Relaxed structures: Hf2VN3

One point defect at a time was put into Hf2VN3: N vacancy (next to 6 Hf); V vacancy; Hf-on-V antisite. The perfect cell has 24 atoms. Its lattice was held, and the atoms relaxed.

A neutral N vacancy (next to 6 Hf) in Hf2VN3 (P-3m1), 24-atom cell, spin-polarized, relaxed in r2SCAN (doubtful):
{"group": "P-3m1", "cell": {"a": 6.3, "c": 7.463}, "sites": [["Hf", "2d", "1/3", "2/3", 0.3216], ["Hf", "6i", 0.1671, 0.3342, 0.6791], ["N", "2d", "1/3", "2/3", 0.839], ["N", "3f", 0, 0.5, 0.5], ["N", "6i", 0.1681, 0.3362, 0.1564], ["V", "1a", 0, 0, 0], ["V", "3e", 0, 0.5, 0]]}

A neutral N vacancy (next to 6 Hf) in Hf2VN3 (P-3m1), 24-atom cell, spin-polarized, relaxed in PBEsol (doubtful):
{"group": "P-3m1", "cell": {"a": 6.241, "c": 7.443}, "sites": [["Hf", "2d", "1/3", "2/3", 0.3224], ["Hf", "6i", 0.168, 0.336, 0.6804], ["N", "2d", "1/3", "2/3", 0.8449], ["N", "3f", 0, 0.5, 0.5], ["N", "6i", 0.1674, 0.3347, 0.1519], ["V", "1a", 0, 0, 0], ["V", "3e", 0, 0.5, 0]]}

A neutral V vacancy in Hf2VN3 (P-3m1), 24-atom cell, spin-polarized, relaxed in r2SCAN (doubtful):
{"group": "P-3m1", "cell": {"a": 6.3, "c": 7.463}, "sites": [["Hf", "2d", "1/3", "2/3", 0.325], ["Hf", "6i", 0.1639, 0.3279, 0.6903], ["N", "1b", 0, 0, 0.5], ["N", "2d", "1/3", "2/3", 0.8435], ["N", "3f", 0, 0.5, 0.5], ["N", "6i", 0.1716, 0.3432, 0.1663], ["V", "3e", 0, 0.5, 0]]}

A neutral V vacancy in Hf2VN3 (P-3m1), 24-atom cell, spin-polarized, relaxed in PBEsol (doubtful):
{"group": "P-3m1", "cell": {"a": 6.241, "c": 7.443}, "sites": [["Hf", "2d", "1/3", "2/3", 0.3275], ["Hf", "6i", 0.1642, 0.3284, 0.6902], ["N", "1b", 0, 0, 0.5], ["N", "2d", "1/3", "2/3", 0.8488], ["N", "3f", 0, 0.5, 0.5], ["N", "6i", 0.1714, 0.3428, 0.1564], ["V", "3e", 0, 0.5, 0]]}

A neutral Hf-on-V antisite in Hf2VN3 (P-3m1), 24-atom cell, relaxed in r2SCAN (doubtful):
{"group": "P-3m1", "cell": {"a": 6.3, "c": 7.463}, "sites": [["Hf", "1a", 0, 0, 0], ["Hf", "2d", "1/3", "2/3", 0.3136], ["Hf", "6i", 0.1698, 0.3396, 0.6751], ["N", "1b", 0, 0, 0.5], ["N", "2d", "1/3", "2/3", 0.8469], ["N", "3f", 0, 0.5, 0.5], ["N", "6i", 0.1664, 0.3328, 0.1612], ["V", "3e", 0, 0.5, 0]]}

A neutral Hf-on-V antisite in Hf2VN3 (P-3m1), 24-atom cell, relaxed in PBEsol (doubtful):
{"group": "P-3m1", "cell": {"a": 6.241, "c": 7.443}, "sites": [["Hf", "1a", 0, 0, 0], ["Hf", "2d", "1/3", "2/3", 0.3187], ["Hf", "6i", 0.169, 0.338, 0.6749], ["N", "1b", 0, 0, 0.5], ["N", "2d", "1/3", "2/3", 0.8491], ["N", "3f", 0, 0.5, 0.5], ["N", "6i", 0.1687, 0.3373, 0.1578], ["V", "3e", 0, 0.5, 0]]}
